Relaxed structures: Mg2Cu3Zn

One point defect at a time was put into Mg2Cu3Zn: Cu vacancy; Zn vacancy. The perfect cell has 24 atoms. Its lattice was held, and the atoms relaxed.

A neutral Cu vacancy in Mg2Cu3Zn (R-3m), 24-atom cell, relaxed in PBE (VASP):
{"group": "C2/m", "cell": {"a": 9.992, "b": 10.118, "c": 7.11, "beta": 91.02}, "sites": [["Cu", "2b", 0, 0.5, 0], ["Cu", "4f", 0.25, 0.25, 0.5], ["Cu", "8j", 0.1239, 0.1234, 0.7525], ["Cu", "8j", 0.1263, 0.3744, 0.7523], ["Mg", "4i", 0.125, 0.5, 0.3755], ["Mg", "4i", 0.1263, 0, 0.38], ["Mg", "8j", 0.1252, 0.2527, 0.1239], ["Zn", "4h", 0, 0.2492, 0.5], ["Zn", "4i", 0.2408, 0, 0.0033]]}

A neutral Zn vacancy in Mg2Cu3Zn (R-3m), 24-atom cell, relaxed in PBE (VASP):
{"group": "R-3m", "cell": {"a": 10.118, "c": 12.161}, "sites": [["Cu", "18g", 0, 0.252, 0.5], ["Cu", "18h", 0.0815, 0.1631, 0.1619], ["Mg", "6c", 0, 0, 0.3755], ["Mg", "18h", 0.0023, 0.5011, 0.6236], ["Zn", "9e", 0, 0.5, 0]]}
